Relaxed structures from a DFT study of Sn on Pb's site in PbTiO3 (P4mm)

They can include metastable forms and reference structures, such as a clean host or a free molecule. Learned potentials proposed many of the starting structures, and made any amorphous part.

A periodic cell (O36Pb11SnTi12, charge +2), relaxed in HSE06:
60
Lattice="7.6846 -3.8423 4.4826 3.8423 7.6846 -4.4826 -3.8423 7.6846 4.4826" pbc="T T T"
Sn 3.838 7.651 -4.092
O 3.826 5.841 -2.866
Ti 5.781 5.735 -2.287
O 1.906 5.789 -0.567
O 5.72 5.763 -0.571
O 1.927 9.6 -0.605
Pb 7.758 3.827 0.112
Pb 0.015 7.707 0.107
Pb 7.678 7.698 0.115
Pb -0.03 3.847 0.153
Pb 3.883 3.887 0.18
Pb 3.852 7.725 0.185
Pb -0.045 11.515 0.19
Pb 3.813 11.485 0.161
O 1.78 -0.031 1.612
O -0.016 1.809 1.583
O 9.732 3.832 1.584
O 7.732 5.702 1.645
O 5.835 -0.042 1.698
O 3.803 1.85 1.692
O 7.735 1.965 1.658
O 1.868 3.818 1.709
O 5.733 3.827 1.666
O 3.845 5.757 1.697
O 1.944 7.713 1.709
O 5.832 7.735 1.733
O 1.853 11.545 1.711
O -0.05 5.814 1.769
O -0.05 9.557 1.799
O 3.884 9.681 1.769
Ti 1.917 1.927 2.142
Ti 5.794 1.897 2.104
Ti 1.877 5.798 2.14
Ti 5.786 5.784 2.11
Ti 5.879 9.722 2.075
Ti 9.59 1.872 2.2
Ti 9.593 5.794 2.161
Ti 1.891 9.597 2.202
O 6.183 -2.322 3.758
O 5.816 1.895 3.814
O 5.817 5.77 3.822
O -2.366 6.196 3.784
O -2.399 9.114 3.8
O 6.27 10.103 3.75
O 1.876 1.885 3.857
O 1.931 5.838 3.856
O 1.912 9.573 3.918
Pb 3.879 3.87 4.355
Pb -0.019 7.652 4.63
Pb 3.804 7.661 4.572
O 3.861 1.94 5.924
O 1.951 3.86 5.926
O 3.863 5.749 5.943
O 5.721 3.843 5.964
O 5.764 0.007 6.215
O -0.003 5.764 6.248
O 5.766 7.662 6.277
Ti 5.683 2.026 6.586
Ti 2.023 5.687 6.558
Ti 5.677 5.655 6.613

A periodic cell (O36Pb11SnTi12), relaxed in HSE06:
60
Lattice="7.6846 -3.8423 4.4826 3.8423 7.6846 -4.4826 -3.8423 7.6846 4.4826" pbc="T T T"
Sn 3.839 7.687 -4.166
O 3.845 5.796 -2.847
Ti 5.781 5.753 -2.353
O 1.977 1.967 -0.615
O 1.93 5.764 -0.638
O 5.765 5.767 -0.635
O 1.93 9.606 -0.641
Pb -0.006 3.84 0.119
Pb 3.843 3.839 0.122
Pb 7.691 3.843 0.123
Pb -0.011 7.689 0.132
Pb 3.844 7.692 0.136
Pb 7.682 7.697 0.13
Pb -0.005 11.534 0.119
Pb 3.852 11.532 0.129
O 1.883 0.002 1.637
O -0.002 1.883 1.633
O 9.64 3.843 1.632
O 5.763 0.004 1.673
O 3.838 1.91 1.679
O 7.687 1.928 1.678
O 1.905 3.842 1.676
O 5.758 3.84 1.669
O 7.684 5.748 1.678
O 0 5.763 1.662
O 3.835 5.76 1.675
O 1.917 7.687 1.672
O 5.758 7.683 1.672
O 0.002 9.605 1.665
O 3.84 9.604 1.676
O 1.911 11.532 1.681
Ti 1.933 1.938 2.125
Ti 5.763 1.92 2.135
Ti 9.596 1.909 2.127
Ti 1.917 5.766 2.134
Ti 5.756 5.761 2.134
Ti 9.592 5.781 2.126
Ti 1.92 9.605 2.136
Ti 5.766 9.607 2.158
O 1.924 1.919 3.843
O 5.729 -1.876 3.87
O 5.764 1.918 3.852
O -1.86 5.722 3.865
O 1.916 5.765 3.853
O 5.767 5.766 3.852
O 1.92 9.606 3.856
O 5.726 9.559 3.868
Pb 3.841 3.846 4.649
Pb -0.006 7.675 4.601
Pb 3.841 7.677 4.61
O 5.773 -0.002 6.159
O 3.845 1.906 6.173
O 1.911 3.845 6.173
O 5.772 3.844 6.166
O 0.001 5.776 6.165
O 3.848 5.776 6.169
O 5.778 7.689 6.158
Ti 5.768 1.927 6.636
Ti 1.93 5.769 6.641
Ti 5.769 5.763 6.638

A periodic cell (O36Pb11SnTi12, charge +1, net moment 1 μB), relaxed in HSE06:
60
Lattice="7.6846 -3.8423 4.4826 3.8423 7.6846 -4.4826 -3.8423 7.6846 4.4826" pbc="T T T"
Sn 3.84 7.683 -3.905
O 3.839 5.836 -2.875
Ti 5.82 5.714 -2.355
O 1.901 1.885 -0.597
O 5.765 5.748 -0.639
O 1.913 5.756 -0.635
O 1.915 9.618 -0.638
Pb -0.02 3.848 0.102
Pb 7.7 3.834 0.09
Pb 3.861 3.86 0.111
Pb -0.016 7.689 0.133
Pb 3.848 7.701 0.149
Pb 7.672 7.715 0.126
Pb -0.017 11.525 0.103
Pb 3.867 11.515 0.132
O 1.839 -0.003 1.613
O -0.003 1.844 1.61
O 9.682 3.843 1.607
O 5.785 0 1.677
O 3.834 1.889 1.677
O 7.696 1.95 1.679
O 1.893 3.838 1.683
O 5.743 3.836 1.656
O 7.689 5.731 1.678
O -0.008 5.774 1.688
O 3.832 5.755 1.661
O 1.927 7.69 1.678
O 5.766 7.686 1.675
O -0.005 9.595 1.69
O 3.844 9.621 1.681
O 1.893 11.534 1.683
Ti 5.766 1.917 2.129
Ti 9.557 1.866 2.134
Ti 1.97 1.974 2.117
Ti 1.907 5.778 2.133
Ti 5.747 5.757 2.126
Ti 9.552 5.817 2.131
Ti 1.914 9.596 2.143
Ti 5.783 9.625 2.155
O 1.932 1.927 3.834
O 5.77 1.916 3.845
O 5.757 5.763 3.843
O 5.813 -1.943 3.874
O -1.942 5.797 3.883
O 1.931 5.787 3.853
O 1.922 9.599 3.863
O 5.801 9.636 3.87
Pb 3.853 3.85 4.61
Pb 0.007 7.673 4.577
Pb 3.826 7.654 4.592
O 3.848 1.907 6.141
O 1.918 3.851 6.142
O 3.855 5.776 6.144
O 5.78 -0.001 6.177
O 5.761 3.843 6.154
O 0.003 5.785 6.183
O 5.786 7.687 6.183
Ti 5.754 1.95 6.649
Ti 1.962 5.757 6.642
Ti 5.761 5.738 6.653

A periodic cell (O36Pb11SnTi12, charge +2), relaxed in DD-RSH-CAM:
60
Lattice="7.6846 -3.8423 4.4826 3.8423 7.6846 -4.4826 -3.8423 7.6846 4.4826" pbc="T T T"
Sn 3.839 7.649 -4.088
O 3.825 5.843 -2.879
Ti 5.777 5.735 -2.296
O 1.91 5.793 -0.59
O 5.717 5.765 -0.592
O 1.933 9.596 -0.629
Pb 7.754 3.829 0.129
Pb 0.013 7.707 0.121
Pb 7.673 7.707 0.134
Pb -0.029 3.856 0.168
Pb 3.887 3.893 0.194
Pb 3.852 7.727 0.196
Pb -0.044 11.505 0.208
Pb 3.819 11.477 0.179
O 1.775 -0.031 1.599
O -0.015 1.805 1.568
O 9.738 3.831 1.569
O 7.732 5.705 1.649
O 5.836 -0.044 1.697
O 3.802 1.852 1.69
O 7.734 1.964 1.664
O 1.869 3.82 1.71
O 5.732 3.828 1.663
O 3.847 5.76 1.693
O 1.944 7.713 1.71
O 5.834 7.738 1.732
O 1.854 11.542 1.716
O -0.049 5.818 1.767
O -0.052 9.554 1.798
O 3.887 9.681 1.768
Ti 1.915 1.927 2.133
Ti 5.791 1.898 2.104
Ti 1.879 5.799 2.14
Ti 5.787 5.784 2.109
Ti 5.884 9.724 2.085
Ti 9.59 1.872 2.19
Ti 9.596 5.793 2.15
Ti 1.89 9.595 2.203
O 6.274 10.108 3.746
O 6.181 -2.322 3.752
O 1.878 1.886 3.837
O 5.809 1.898 3.802
O 1.937 5.835 3.844
O 5.81 5.764 3.809
O -2.366 6.199 3.778
O -2.403 9.111 3.793
O 1.912 9.57 3.907
Pb 3.88 3.87 4.374
Pb -0.015 7.651 4.647
Pb 3.799 7.653 4.592
O 3.862 1.943 5.937
O 1.951 3.859 5.939
O 5.722 3.843 5.973
O 3.861 5.747 5.954
O 5.764 0.009 6.214
O -0.004 5.76 6.246
O 5.766 7.661 6.277
Ti 5.683 2.029 6.592
Ti 2.022 5.684 6.565
Ti 5.673 5.652 6.619

A periodic cell (O36Pb11SnTi12), relaxed in DD-RSH-CAM:
60
Lattice="7.6846 -3.8423 4.4826 3.8423 7.6846 -4.4826 -3.8423 7.6846 4.4826" pbc="T T T"
Sn 3.843 7.687 -4.127
O 3.843 5.803 -2.841
Ti 5.78 5.75 -2.356
O 1.93 5.762 -0.654
O 5.767 5.766 -0.651
O 1.93 9.607 -0.655
O 1.975 1.966 -0.628
Pb -0.008 3.84 0.128
Pb 3.846 3.841 0.128
Pb 7.694 3.843 0.13
Pb -0.011 7.687 0.147
Pb 7.681 7.702 0.139
Pb -0.006 11.537 0.132
Pb 3.853 11.529 0.143
Pb 3.845 7.691 0.153
O 1.881 0 1.643
O 0.001 1.879 1.64
O 9.647 3.842 1.639
O 5.764 0.005 1.673
O 3.838 1.914 1.675
O 7.688 1.929 1.678
O 1.908 3.838 1.674
O 5.76 3.841 1.668
O 0 5.761 1.663
O 3.837 5.759 1.675
O 7.686 5.752 1.676
O 1.917 7.686 1.674
O 5.759 7.682 1.672
O 0.002 9.605 1.665
O 3.838 9.603 1.675
O 1.912 11.531 1.679
Ti 1.938 1.936 2.124
Ti 5.762 1.921 2.133
Ti 9.593 1.907 2.126
Ti 1.918 5.765 2.13
Ti 5.757 5.761 2.132
Ti 9.592 5.782 2.123
Ti 1.919 9.605 2.136
Ti 5.763 9.607 2.159
O 1.923 1.92 3.828
O 5.765 1.919 3.838
O 1.915 5.762 3.836
O 5.763 5.764 3.837
O 1.92 9.606 3.841
O 5.729 -1.875 3.858
O -1.862 5.722 3.854
O 5.725 9.561 3.858
Pb -0.005 7.679 4.614
Pb 3.837 7.676 4.619
Pb 3.842 3.845 4.666
O 5.774 -0.003 6.157
O 3.844 1.908 6.174
O 1.911 3.847 6.174
O 5.774 3.844 6.17
O -0.003 5.774 6.161
O 3.846 5.775 6.173
O 5.774 7.69 6.156
Ti 5.767 1.926 6.638
Ti 1.926 5.77 6.642
Ti 5.769 5.764 6.638

A periodic cell (O36Pb11SnTi12, charge +1, net moment 1 μB), relaxed in DD-RSH-CAM:
60
Lattice="7.6846 -3.8423 4.4826 3.8423 7.6846 -4.4826 -3.8423 7.6846 4.4826" pbc="T T T"
Sn 3.84 7.683 -3.878
O 3.839 5.841 -2.87
Ti 5.82 5.712 -2.359
O 5.767 5.745 -0.656
O 1.911 5.753 -0.652
O 1.913 9.62 -0.655
O 1.902 1.887 -0.61
Pb -0.02 3.85 0.115
Pb 7.699 3.834 0.103
Pb 3.863 3.863 0.124
Pb -0.017 7.688 0.15
Pb 7.669 7.72 0.14
Pb -0.018 11.524 0.117
Pb 3.87 11.512 0.146
Pb 3.847 7.701 0.166
O 1.836 -0.004 1.616
O -0.003 1.84 1.613
O 9.686 3.843 1.611
O 5.784 -0.001 1.676
O 3.834 1.892 1.675
O 7.695 1.948 1.678
O 1.896 3.838 1.682
O 5.745 3.836 1.655
O 7.689 5.734 1.677
O -0.007 5.774 1.688
O 3.834 5.757 1.661
O 1.927 7.69 1.678
O 5.766 7.687 1.674
O -0.006 9.595 1.69
O 3.845 9.62 1.68
O 1.896 11.534 1.683
Ti 5.766 1.917 2.126
Ti 9.555 1.864 2.13
Ti 1.972 1.976 2.113
Ti 1.908 5.777 2.131
Ti 5.749 5.757 2.124
Ti 9.55 5.818 2.127
Ti 1.913 9.596 2.141
Ti 5.783 9.625 2.156
O 1.934 1.928 3.817
O 5.769 1.916 3.83
O 1.931 5.786 3.838
O 5.757 5.762 3.829
O 1.922 9.599 3.848
O 5.811 -1.941 3.862
O -1.94 5.795 3.87
O 5.799 9.634 3.859
Pb 3.854 3.85 4.628
Pb 3.823 7.649 4.606
Pb 0.008 7.673 4.589
O 3.848 1.908 6.145
O 1.918 3.85 6.145
O 3.854 5.775 6.147
O 5.779 0 6.175
O 5.762 3.843 6.157
O 0.002 5.783 6.18
O 5.785 7.687 6.182
Ti 5.755 1.949 6.649
Ti 1.959 5.757 6.642
Ti 5.76 5.738 6.653
